Relaxed structures: BaRh2In

The outermost plane of Rh on both faces of a (10-10) film of BaRh2In was replaced by Co, Cu or Ir. The film has 24 atoms in its cell. They relaxed, at the in-plane lattice that an earlier step gave it.

A (10-10) film of BaRh2In, about 12 Å thick (on the ordered crystal's own axes), relaxed in PBEsol:
24
Lattice="4.6111 0 0 0 10.912 0 0 0 23.6468" pbc="T T F"
Ba 0 2.728 6.388
Rh 0 0.119 6.617
Rh 0 5.337 6.617
In 2.306 5.482 7.751
In 2.306 10.887 7.751
Ba 0 8.184 8.975
Rh 0 0.229 9.2
Rh 0 5.227 9.2
Ba 2.306 2.728 10.464
Rh 2.306 5.62 10.452
Rh 2.306 10.748 10.452
In 0 0 11.823
In 0 5.456 11.823
Rh 2.306 0.164 13.195
Rh 2.306 5.292 13.195
Ba 2.306 8.184 13.183
Rh 0 5.685 14.447
Rh 0 10.683 14.447
Ba 0 2.728 14.672
In 2.306 0.026 15.896
In 2.306 5.43 15.896
Rh 0 5.575 17.03
Rh 0 10.793 17.03
Ba 0 8.184 17.259

A (10-10) film of BaRh2In, about 12 Å thick (on the ordered crystal's own axes), relaxed in r2SCAN:
24
Lattice="4.6111 0 0 0 10.912 0 0 0 23.6468" pbc="T T F"
Ba 0 2.728 6.242
Rh 0 0.099 6.564
Rh 0 5.357 6.564
In 2.306 0.001 7.712
In 2.306 5.455 7.712
Ba 0 8.184 8.911
Rh 0 0.226 9.177
Rh 0 5.23 9.177
Ba 2.306 2.728 10.446
Rh 2.306 5.619 10.434
Rh 2.306 10.749 10.434
In 0 0 11.823
In 0 5.456 11.823
Rh 2.306 0.163 13.212
Rh 2.306 5.293 13.212
Ba 2.306 8.184 13.201
Rh 0 5.682 14.47
Rh 0 10.686 14.47
Ba 0 2.728 14.736
In 2.306 -0.001 15.935
In 2.306 5.457 15.935
Rh 0 5.555 17.083
Rh 0 10.813 17.083
Ba 0 8.184 17.404

A (10-10) film of BaRh2In, about 12 Å thick (on the ordered crystal's own axes), with Co for the outermost Rh, spin-polarized, relaxed in PBEsol:
24
Lattice="4.6111 0 0 0 10.912 0 0 0 23.8714" pbc="T T F"
Ba 0 2.728 6.919
Co 0 5.653 6.991
Co 0 10.715 6.991
In 2.306 0.001 7.851
In 2.306 5.455 7.851
Ba 0 8.184 9.218
Rh 0 0.287 9.251
Rh 0 5.169 9.251
Rh 2.306 5.611 10.561
Rh 2.306 10.757 10.561
Ba 2.306 2.728 10.692
In 0 0 11.936
In 0 5.456 11.936
Ba 2.306 8.184 13.18
Rh 2.306 0.155 13.31
Rh 2.306 5.301 13.31
Rh 0 5.743 14.621
Rh 0 10.625 14.621
Ba 0 2.728 14.653
In 2.306 -0.001 16.021
In 2.306 5.457 16.021
Co 0 0.197 16.88
Co 0 5.259 16.88
Ba 0 8.184 16.952

A (10-10) film of BaRh2In, about 12 Å thick (on the ordered crystal's own axes), with Co for the outermost Rh, spin-polarized, relaxed in r2SCAN (doubtful):
24
Lattice="4.6111 0 0 0 10.912 0 0 0 23.8714" pbc="T T F"
Co 0 5.982 6.845
Co 0 10.386 6.845
Ba 0 2.728 6.921
In 2.306 0.064 7.85
In 2.306 5.392 7.85
Rh 0 0.269 9.17
Rh 0 5.187 9.17
Ba 0 8.184 9.425
Ba 2.306 2.728 10.639
Rh 2.306 5.676 10.571
Rh 2.306 10.692 10.571
In 0 0 11.936
In 0 5.456 11.936
Ba 2.306 8.184 13.232
Rh 2.306 0.22 13.301
Rh 2.306 5.236 13.301
Ba 0 2.728 14.446
Rh 0 5.725 14.702
Rh 0 10.643 14.702
In 2.306 5.52 16.022
In 2.306 10.848 16.022
Co 0 0.526 17.026
Co 0 4.93 17.026
Ba 0 8.184 16.95

A (10-10) film of BaRh2In, about 12 Å thick (on the ordered crystal's own axes), with Cu for the outermost Rh, relaxed in PBEsol:
24
Lattice="4.6111 0 0 0 10.912 0 0 0 23.8714" pbc="T T F"
Cu 0 5.958 6.901
Cu 0 10.41 6.901
Ba 0 2.728 7.177
In 2.306 0.007 7.917
In 2.306 5.449 7.917
Rh 0 0.31 9.255
Rh 0 5.146 9.255
Ba 0 8.184 9.411
Rh 2.306 5.711 10.607
Rh 2.306 10.657 10.607
Ba 2.306 2.728 10.704
In 0 0 11.936
In 0 5.456 11.936
Ba 2.306 8.184 13.167
Rh 2.306 0.255 13.265
Rh 2.306 5.201 13.265
Ba 0 2.728 14.46
Rh 0 5.766 14.616
Rh 0 10.602 14.616
In 2.306 5.463 15.954
In 2.306 10.905 15.954
Ba 0 8.184 16.695
Cu 0 0.502 16.97
Cu 0 4.954 16.97

A (10-10) film of BaRh2In, about 12 Å thick (on the ordered crystal's own axes), with Cu for the outermost Rh, relaxed in r2SCAN:
24
Lattice="4.6111 0 0 0 10.912 0 0 0 23.8714" pbc="T T F"
Cu 0 5.966 6.847
Cu 0 10.402 6.847
Ba 0 2.728 6.996
In 2.306 0.021 7.862
In 2.306 5.435 7.862
Rh 0 0.304 9.226
Rh 0 5.152 9.226
Ba 0 8.184 9.375
Rh 2.306 5.703 10.584
Rh 2.306 10.665 10.584
Ba 2.306 2.728 10.655
In 0 0 11.936
In 0 5.456 11.936
Ba 2.306 8.184 13.216
Rh 2.306 0.247 13.288
Rh 2.306 5.209 13.288
Ba 0 2.728 14.497
Rh 0 5.76 14.645
Rh 0 10.608 14.645
In 2.306 5.477 16.01
In 2.306 10.891 16.01
Ba 0 8.184 16.875
Cu 0 0.51 17.024
Cu 0 4.946 17.024

A (10-10) film of BaRh2In, about 12 Å thick (on the ordered crystal's own axes), with Ir for the outermost Rh, relaxed in PBEsol:
24
Lattice="4.6111 0 0 0 10.912 0 0 0 23.8714" pbc="T T F"
Ba 0 2.728 6.489
Ir 0 5.508 6.784
Ir 0 10.86 6.784
In 2.306 5.461 7.868
In 2.306 10.907 7.868
Ba 0 8.184 8.896
Rh 0 0.255 9.31
Rh 0 5.201 9.31
Rh 2.306 5.578 10.56
Rh 2.306 10.79 10.56
Ba 2.306 2.728 10.655
In 0 0 11.936
In 0 5.456 11.936
Ba 2.306 8.184 13.217
Rh 2.306 0.122 13.312
Rh 2.306 5.334 13.312
Rh 0 5.711 14.562
Rh 0 10.657 14.562
Ba 0 2.728 14.976
In 2.306 0.005 16.003
In 2.306 5.451 16.003
Ir 0 0.052 17.087
Ir 0 5.404 17.087
Ba 0 8.184 17.383

A (10-10) film of BaRh2In, about 12 Å thick (on the ordered crystal's own axes), with Ir for the outermost Rh, relaxed in r2SCAN:
24
Lattice="4.6111 0 0 0 10.912 0 0 0 23.8714" pbc="T T F"
Ba 0 2.728 6.365
Ir 0 5.533 6.738
Ir 0 10.835 6.738
In 2.306 0.021 7.824
In 2.306 5.435 7.824
Ba 0 8.184 8.875
Rh 0 0.256 9.279
Rh 0 5.2 9.279
Rh 2.306 5.58 10.537
Rh 2.306 10.788 10.537
Ba 2.306 2.728 10.634
In 0 0 11.936
In 0 5.456 11.936
Ba 2.306 8.184 13.237
Rh 2.306 0.124 13.334
Rh 2.306 5.332 13.334
Rh 0 5.712 14.592
Rh 0 10.656 14.592
Ba 0 2.728 14.996
In 2.306 5.477 16.048
In 2.306 10.891 16.048
Ir 0 0.077 17.133
Ir 0 5.379 17.133
Ba 0 8.184 17.506
